Relaxed structures: MgCdSn2O4

In MgCdSn2O4, every O atom was replaced by S or Se. Each began in the structure of MgCdSn2O4, and the atoms and the lattice relaxed within its symmetry.

MgCdSn2O4 (Pm), unstable to distortion according to a learned potential, relaxed in rev-vdW-DF2 (VASP):
{"group": "Pm", "cell": {"a": 5.079, "b": 3.554, "c": 7.652, "beta": 103.12}, "sites": [["Cd", "1a", 0.4022, 0, 0.1944], ["Mg", "1b", 0.4052, 0.5, 0.5275], ["O", "1a", 0.0001, 0, 0.9898], ["O", "1a", 0.5651, 0, 0.4891], ["O", "1b", 0.159, 0.5, 0.2806], ["O", "1b", 0.7204, 0.5, 0.7615], ["Sn", "1a", 0.9285, 0, 0.6889], ["Sn", "1b", 0.8195, 0.5, 0.0682]]}
